Relaxed structures: MgLa2SiO6

In MgLa2SiO6, every Mg atom was replaced by Ca, Zn or Cd. Each began in the structure of MgLa2SiO6, and the atoms and the lattice relaxed within its symmetry.

MgLa2SiO6 (R-3), relaxed in LAK (VASP):
{"group": "R-3", "cell": {"a": 5.432, "c": 13.237}, "sites": [["La", "6c", 0, 0, 0.2502], ["Mg", "3a", 0, 0, 0], ["O", "18f", 0.022, 0.4753, 0.2451], ["Si", "3b", 0, 0, 0.5]]}

CaLa2SiO6 (R-3), relaxed in LAK (VASP):
{"group": "R-3", "cell": {"a": 5.703, "c": 13.518}, "sites": [["Ca", "3a", 0, 0, 0], ["La", "6c", 0, 0, 0.2543], ["O", "18f", 0.0457, 0.4467, 0.2437], ["Si", "3b", 0, 0, 0.5]]}

ZnLa2SiO6 (R-3), relaxed in PBEsol (our DFT code):
{"group": "R-3", "cell": {"a": 5.429, "c": 13.067}, "sites": [["La", "6c", 0, 0, 0.2505], ["O", "18f", 0.026, 0.4604, 0.2454], ["Si", "3b", 0, 0, 0.5], ["Zn", "3a", 0, 0, 0]]}

ZnLa2SiO6 (R-3), relaxed in LAK (VASP):
{"group": "R-3", "cell": {"a": 5.497, "c": 13.287}, "sites": [["La", "6c", 0, 0, 0.2505], ["O", "18f", 0.0279, 0.4625, 0.2446], ["Si", "3b", 0, 0, 0.5], ["Zn", "3a", 0, 0, 0]]}

CdLa2SiO6 (R-3), relaxed in PBEsol (our DFT code):
{"group": "R-3", "cell": {"a": 5.66, "c": 13.176}, "sites": [["Cd", "3a", 0, 0, 0], ["La", "6c", 0, 0, 0.2553], ["O", "18f", 0.0475, 0.4416, 0.2454], ["Si", "3b", 0, 0, 0.5]]}

CdLa2SiO6 (R-3), relaxed in LAK (VASP):
{"group": "R-3", "cell": {"a": 5.726, "c": 13.441}, "sites": [["Cd", "3a", 0, 0, 0], ["La", "6c", 0, 0, 0.2548], ["O", "18f", 0.0493, 0.4427, 0.2442], ["Si", "3b", 0, 0, 0.5]]}

CdLa2SiO6 (R-3), held on the lattice of MgLa2SiO6, relaxed in r2SCAN (our DFT code):
{"group": "R-3", "cell": {"a": 5.4, "c": 13.143}, "sites": [["Cd", "3a", 0, 0, 0], ["La", "6c", 0, 0, 0.2505], ["O", "18f", 0.0382, 0.451, 0.2429], ["Si", "3b", 0, 0, 0.5]]}

CdLa2SiO6 (R-3), held on the lattice of MgLa2SiO6, relaxed in PBEsol (our DFT code):
{"group": "R-3", "cell": {"a": 5.385, "c": 13.071}, "sites": [["Cd", "3a", 0, 0, 0], ["La", "6c", 0, 0, 0.2507], ["O", "18f", 0.0381, 0.4482, 0.2434], ["Si", "3b", 0, 0, 0.5]]}

CdLa2SiO6 (R-3), held on the lattice of MgLa2SiO6, relaxed in LAK (VASP):
{"group": "R-3", "cell": {"a": 5.433, "c": 13.238}, "sites": [["Cd", "3a", 0, 0, 0], ["La", "6c", 0, 0, 0.2506], ["O", "18f", 0.0401, 0.4491, 0.2426], ["Si", "3b", 0, 0, 0.5]]}
